K2RbErI6 (R3)

K2RbErI6 was derived from K2NaYI6 (R3) by replacing Na by Rb, then replacing Y by Er.

Method
PBEsol: plane-wave DFT (our DFT code), gave the structure
HSE06: hybrid DFT (VASP), at the PBEsol geometry
SevenNet-l3i5: machine-learned potential, relaxed for itself

Computing times, on virtual CPUs of a shared Intel Xeon server
Method | k-points | One run
PBEsol (our DFT code) | 4×4×4 | 1.8 min on 16 CPUs
r2SCAN (our DFT code) | 4×4×4 | 2.9 min on 16 CPUs
HSE06 (VASP) | 2×2×2 | not given
r2SCAN0 (our DFT code) | 2×2×2 | 16 min on 16 CPUs
SevenNet-l3i5 | n/a | under 1 s on 1 CPU
One run is the wall time to compute the 10-atom cell from scratch, at fixed geometry with those k-points, plus any analysis of its bands, orbitals and charges, which differs between methods. Semilocal runs correct the energies, forces and stresses of HSE06 (VASP) and r2SCAN0 (our DFT code) for a coarse k-mesh, and a single run's time leaves them out.

Spin-orbit coupling is left out of the properties listed below, though the crystal holds I. The formation energy's elemental references include the I2 molecule. PBEsol: Without U the 4f levels lie too near the Fermi level. HSE06: An open 4f shell can settle in one of several states. The HSE06 k-mesh is coarse, which can put its gap about 0.05 eV off. Bulk K2RbErI6 was computed with parallel spins. At its relaxed geometry under PBEsol, one antiparallel start ends within 15 meV per magnetic atom, so the true order is left open.

Properties
Property | PBEsol | HSE06 | SevenNet-l3i5
Band gap (eV) | 0.27 | 3.49 | n/a
Formation energy (eV/atom) | −1.592 | n/a | −1.579
Spin moment per atom (μB) | 0.30 | 0.30 | n/a
Volume per atom (Å³) | 47.46 | n/a | 51.83

The PBEsol gap is so narrow that the bands may be crossed or inverted. r2SCAN0 typically makes a semiconductor's gap 0.7 eV too wide. The hybrid r2SCAN0 in our DFT code disagrees on the band gap, giving 5.64 eV.

Stability
At 0 K, PBEsol finds no imaginary vibration at the zone centre.

Structure
The crystal is trigonal (R3). Its primitive cell in extended XYZ format, in Å:
10
Lattice="4.2818 2.4721 7.4734 -4.2818 2.4721 7.4734 0 -4.9442 7.4734" pbc="T T T"
Rb 0 0 17.637
K 0 0 22.087
K 0 0 11.19
Er 0 0 6.66
I 3.274 0.195 12.454
I -1.468 -2.932 12.454
I -1.806 2.738 12.454
I 1.199 -2.032 8.522
I -2.359 -0.022 8.522
I 1.161 2.054 8.522